Relaxed structures: IrAgCuIn

Biaxial strain was applied to IrAgCuIn in the (001) plane. Positive strain is tensile. Indices refer to the conventional cell of the ordered crystal (Pmmm). On the tetragonal axes of the simpler crystal in which In and Cu aren't told apart, (001) is of the type {100}. The atoms and the rest of the lattice relaxed, so that the only stress is the imposed one.

IrAgCuIn (Pmmm), relaxed in r2SCAN (VASP):
{"group": "Pmmm", "cell": {"a": 3.833, "b": 3.935, "c": 4.163}, "sites": [["Ag", "1d", 0.5, 0, 0.5], ["Cu", "1g", 0, 0.5, 0.5], ["In", "1a", 0, 0, 0], ["Ir", "1f", 0.5, 0.5, 0]]}

IrAgCuIn (Pmmm), relaxed in vdW-DF-C09 (SIESTA):
{"group": "Pmmm", "cell": {"a": 3.86, "b": 3.925, "c": 4.131}, "sites": [["Ag", "1d", 0.5, 0, 0.5], ["Cu", "1g", 0, 0.5, 0.5], ["In", "1a", 0, 0, 0], ["Ir", "1f", 0.5, 0.5, 0]]}

IrAgCuIn (Pmmm), -0.75% biaxial strain in the (001) plane, relaxed in r2SCAN (VASP):
{"group": "Pmmm", "cell": {"a": 3.804, "b": 3.906, "c": 4.198}, "sites": [["Ag", "1d", 0.5, 0, 0.5], ["Cu", "1g", 0, 0.5, 0.5], ["In", "1a", 0, 0, 0], ["Ir", "1f", 0.5, 0.5, 0]]}

IrAgCuIn (Pmmm), -0.75% biaxial strain in the (001) plane, relaxed in PBEsol (Quantum ESPRESSO) (doubtful):
{"group": "Pmmm", "cell": {"a": 3.784, "b": 3.879, "c": 4.144}, "sites": [["Ag", "1d", 0.5, 0, 0.5], ["Cu", "1g", 0, 0.5, 0.5], ["In", "1a", 0, 0, 0], ["Ir", "1f", 0.5, 0.5, 0]]}

IrAgCuIn (Pmmm), -0.75% biaxial strain in the (001) plane, relaxed in vdW-DF-C09 (SIESTA):
{"group": "Pmmm", "cell": {"a": 3.83, "b": 3.895, "c": 4.168}, "sites": [["Ag", "1d", 0.5, 0, 0.5], ["Cu", "1g", 0, 0.5, 0.5], ["In", "1a", 0, 0, 0], ["Ir", "1f", 0.5, 0.5, 0]]}

IrAgCuIn (Pmmm), -1.5% biaxial strain in the (001) plane, relaxed in r2SCAN (VASP):
{"group": "Pmmm", "cell": {"a": 3.776, "b": 3.877, "c": 4.233}, "sites": [["Ag", "1d", 0.5, 0, 0.5], ["Cu", "1g", 0, 0.5, 0.5], ["In", "1a", 0, 0, 0], ["Ir", "1f", 0.5, 0.5, 0]]}

IrAgCuIn (Pmmm), -1.5% biaxial strain in the (001) plane, relaxed in PBEsol (Quantum ESPRESSO) (doubtful):
{"group": "Pmmm", "cell": {"a": 3.755, "b": 3.85, "c": 4.177}, "sites": [["Ag", "1d", 0.5, 0, 0.5], ["Cu", "1g", 0, 0.5, 0.5], ["In", "1a", 0, 0, 0], ["Ir", "1f", 0.5, 0.5, 0]]}

IrAgCuIn (Pmmm), -1.5% biaxial strain in the (001) plane, relaxed in vdW-DF-C09 (SIESTA):
{"group": "Pmmm", "cell": {"a": 3.801, "b": 3.866, "c": 4.203}, "sites": [["Ag", "1d", 0.5, 0, 0.5], ["Cu", "1g", 0, 0.5, 0.5], ["In", "1a", 0, 0, 0], ["Ir", "1f", 0.5, 0.5, 0]]}

IrAgCuIn (Pmmm), -2.25% biaxial strain in the (001) plane, relaxed in r2SCAN (VASP):
{"group": "Pmmm", "cell": {"a": 3.747, "b": 3.847, "c": 4.269}, "sites": [["Ag", "1d", 0.5, 0, 0.5], ["Cu", "1g", 0, 0.5, 0.5], ["In", "1a", 0, 0, 0], ["Ir", "1f", 0.5, 0.5, 0]]}

IrAgCuIn (Pmmm), -2.25% biaxial strain in the (001) plane, relaxed in PBEsol (Quantum ESPRESSO) (doubtful):
{"group": "Pmmm", "cell": {"a": 3.727, "b": 3.821, "c": 4.211}, "sites": [["Ag", "1d", 0.5, 0, 0.5], ["Cu", "1g", 0, 0.5, 0.5], ["In", "1a", 0, 0, 0], ["Ir", "1f", 0.5, 0.5, 0]]}

IrAgCuIn (Pmmm), -2.25% biaxial strain in the (001) plane, relaxed in vdW-DF-C09 (SIESTA):
{"group": "Pmmm", "cell": {"a": 3.773, "b": 3.836, "c": 4.238}, "sites": [["Ag", "1d", 0.5, 0, 0.5], ["Cu", "1g", 0, 0.5, 0.5], ["In", "1a", 0, 0, 0], ["Ir", "1f", 0.5, 0.5, 0]]}

IrAgCuIn (Pmmm), -2.25% biaxial strain in the (001) plane, other dimensions held, relaxed in r2SCAN (VASP):
{"group": "Pmmm", "cell": {"a": 3.747, "b": 3.847, "c": 4.164}, "sites": [["Ag", "1d", 0.5, 0, 0.5], ["Cu", "1g", 0, 0.5, 0.5], ["In", "1a", 0, 0, 0], ["Ir", "1f", 0.5, 0.5, 0]]}

IrAgCuIn (Pmmm), -2.25% biaxial strain in the (001) plane, other dimensions held, relaxed in PBEsol (Quantum ESPRESSO) (doubtful):
{"group": "Pmmm", "cell": {"a": 3.727, "b": 3.821, "c": 4.11}, "sites": [["Ag", "1d", 0.5, 0, 0.5], ["Cu", "1g", 0, 0.5, 0.5], ["In", "1a", 0, 0, 0], ["Ir", "1f", 0.5, 0.5, 0]]}

IrAgCuIn (Pmmm), -2.25% biaxial strain in the (001) plane, other dimensions held, relaxed in vdW-DF-C09 (SIESTA):
{"group": "Pmmm", "cell": {"a": 3.773, "b": 3.836, "c": 4.131}, "sites": [["Ag", "1d", 0.5, 0, 0.5], ["Cu", "1g", 0, 0.5, 0.5], ["In", "1a", 0, 0, 0], ["Ir", "1f", 0.5, 0.5, 0]]}
